Relaxed structures: MgZnAl4O8

Biaxial strain was applied to MgZnAl4O8 in the (111) plane. Positive strain is tensile. The atoms and the rest of the lattice relaxed, so that the only stress is the imposed one.

MgZnAl4O8 (F-43m), -0.75% biaxial strain in the (111) plane, relaxed in PBEsol (VASP):
{"group": "R3m", "cell": {"a": 5.686, "c": 14.09}, "sites": [["Al", "3a", 0, 0, 0.8757], ["Al", "9b", 0.1676, 0.3352, 0.7081], ["Mg", "3a", 0, 0, 0.2489], ["O", "3a", 0, 0, 0.1112], ["O", "3a", 0, 0, 0.6392], ["O", "9b", 0.0354, 0.5177, 0.6295], ["O", "9b", 0.1851, 0.3702, 0.4538], ["Zn", "3a", 0, 0, 0.501]]}

MgZnAl4O8 (F-43m), +0.75% biaxial strain in the (111) plane, relaxed in PBEsol (VASP):
{"group": "R3m", "cell": {"a": 5.772, "c": 13.976}, "sites": [["Al", "3a", 0, 0, 0.8757], ["Al", "9b", 0.1677, 0.3353, 0.7081], ["Mg", "3a", 0, 0, 0.251], ["O", "3a", 0, 0, 0.1117], ["O", "3a", 0, 0, 0.6388], ["O", "9b", 0.0369, 0.5185, 0.6296], ["O", "9b", 0.1856, 0.3712, 0.4535], ["Zn", "3a", 0, 0, 0.4991]]}

MgZnAl4O8 (F-43m), +1.5% biaxial strain in the (111) plane, relaxed in PBEsol (VASP):
{"group": "R3m", "cell": {"a": 5.815, "c": 13.92}, "sites": [["Al", "3a", 0, 0, 0.1243], ["Al", "9b", 0.0021, 0.501, 0.6252], ["Mg", "3a", 0, 0, 0.748], ["O", "3a", 0, 0, 0.3615], ["O", "3a", 0, 0, 0.888], ["O", "9b", 0.0383, 0.5192, 0.8799], ["O", "9b", 0.1855, 0.371, 0.7037], ["Zn", "3a", 0, 0, 0.5017]]}

MgZnAl4O8 (F-43m), +1.5% biaxial strain in the (111) plane, other dimensions held, relaxed in PBEsol (VASP):
{"group": "R3m", "cell": {"a": 5.815, "c": 14.032}, "sites": [["Al", "3a", 0, 0, 0.1243], ["Al", "9b", 0.0021, 0.501, 0.6252], ["Mg", "3a", 0, 0, 0.7487], ["O", "3a", 0, 0, 0.3612], ["O", "3a", 0, 0, 0.8884], ["O", "9b", 0.0384, 0.5192, 0.8799], ["O", "9b", 0.1855, 0.371, 0.7037], ["Zn", "3a", 0, 0, 0.5011]]}
